Monoclinic K2CoF5 from first principles

The starting structure is that of K2FeF5 (C2/m), with Fe replaced by Co.

VASP relaxed the atoms and the lattice in PBE+U, with PBE PAW potentials (F, K_sv, Co), a 520 eV cutoff, Gaussian smearing of 0.05 eV, U = 3.32 eV on Co d and 5×5×4 k-points along the computed cell's own vectors. r2SCAN was run once at that geometry, with no U, from the same starting spins. The spins are collinear and spin–orbit coupling is left out, so no moment has an orbital part. An atom's moment is the part within a sphere round it, so the atoms' moments needn't add up to the cell's. In a test, such moments on V to Ni lay typically 0.2 to 0.4 μB from measured ordered moments. In a test, a search of spin orders like the one below ended with antiparallel spins for three in four known antiferromagnets, and with parallel ones for seven in eight ferromagnets.

Computing times, on virtual CPUs of a shared server
Method | k-points | Work | Runs | Total CPU time
PBE+U (VASP) | 5×5×4 | 1 cell of 16 atoms, relaxed | 13 | 9 h
r2SCAN (VASP) | 5×5×4 | 1 cell of 16 atoms, fixed geometry | 1 | 2.5 h
A total includes any relaxation, mostly from another method's geometry, and further runs for band edges, spin states, other properties or references, whose cells and meshes can differ.

The PBE+U formation energy is against the pure elements, each relaxed by the same method but with no U on Co. It includes the fitted corrections of Wang et al. (2021) that the Materials Project uses: −0.462 eV for each F and −1.638 eV for each Co. In a test on known compounds, such values lay typically 0.05 eV per atom from measured enthalpies, and over 0.18 in one case of ten. It doesn't show whether the crystal is stable against other compounds.

The crystal is monoclinic (C2/m). Its 16-atom cell in POSCAR format:
K2CoF5
1.0
6.499 -2.9322 0.0408
6.499 2.9322 0.0408
-3.4017 0 6.5381
F K Co
10 4 2
Direct
0.5 0 0.5
0 0.5 0.5
0.9396 0.9396 0.6722
0.0604 0.0604 0.3278
0.6585 0.6585 0.6914
0.3415 0.3415 0.3086
0.6247 0.0959 0.918
0.0959 0.6247 0.918
0.3753 0.9041 0.082
0.9041 0.3753 0.082
0.5321 0.5321 0.2522
0.4679 0.4679 0.7478
0.8303 0.8303 0.22
0.1697 0.1697 0.78
0.8093 0.8093 0.715
0.1907 0.1907 0.285

Spin moments in μB, in the same order of atoms:
PBE+U: 0.00 0.00 0.16 −0.16 0.14 −0.14 0.12 0.12 −0.12 −0.12 0.00 0.00 0.00 0.00 3.23 −3.23
r2SCAN: 0.00 0.00 0.17 −0.17 0.15 −0.15 0.12 0.12 −0.12 −0.12 0.00 0.00 0.00 0.00 3.20 −3.20

Property | Method and value
Net spin moment of the 16-atom cell | PBE+U gives 0.00 μB, r2SCAN gives 0.00 μB
Formation energy | PBE+U gives −2.713 eV/atom
Volume | PBE+U gives 15.63 Å³ per atom

In PBE+U the state given has antiparallel spins that cancel, and a gap at the computed k-points. Its spins started with sizes of 4 μB on Co. The crystal was first relaxed from a start with parallel spins, and one other pattern of signs was then tried at that geometry. That lay 50 meV per atom of Co below the first state, so it was relaxed in its turn and is the one given. The first had parallel spins, with a net moment of 8.00 μB for this cell. An order that wasn't tried may lie lower. The same was done from low starting moments on Co, which ended 71 meV per atom higher, with no moment on Co. The relaxation kept the symmetry of the atoms and their starting spins. Any distortions of under 0.02 Å were then averaged out.